Relaxed structures: Sn3Ge3N8

In Sn3Ge3N8, every Ge atom was replaced by Zr or Hf. Each began in the structure of Sn3Ge3N8, and the atoms and the lattice relaxed within its symmetry.

Sn3Zr3N8 (Imm2), relaxed in PBEsol (VASP):
{"group": "Imm2", "cell": {"a": 6.387, "b": 6.438, "c": 9.124}, "sites": [["N", "4c", 0.2315, 0.5, 0.8702], ["N", "4c", 0.2339, 0, 0.8779], ["N", "4d", 0, 0.2314, 0.1182], ["N", "4d", 0, 0.268, 0.6323], ["Sn", "2a", 0, 0, 0.4982], ["Sn", "4c", 0.2493, 0, 0.1244], ["Zr", "2b", 0, 0.5, 0.2507], ["Zr", "4d", 0, 0.249, 0.8775]]}

Sn3Hf3N8 (Imm2), held on the lattice of Sn3Ge3N8, relaxed in PBEsol (VASP):
{"group": "Imm2", "cell": {"a": 6.101, "b": 6.163, "c": 8.65}, "sites": [["Hf", "2b", 0, 0.5, 0.2475], ["Hf", "4c", 0.2495, 0, 0.1236], ["N", "4c", 0.2333, 0.5, 0.8692], ["N", "4c", 0.2336, 0, 0.8803], ["N", "4d", 0, 0.2333, 0.1217], ["N", "4d", 0, 0.2676, 0.6295], ["Sn", "2a", 0, 0, 0.5029], ["Sn", "4d", 0, 0.2495, 0.8755]]}
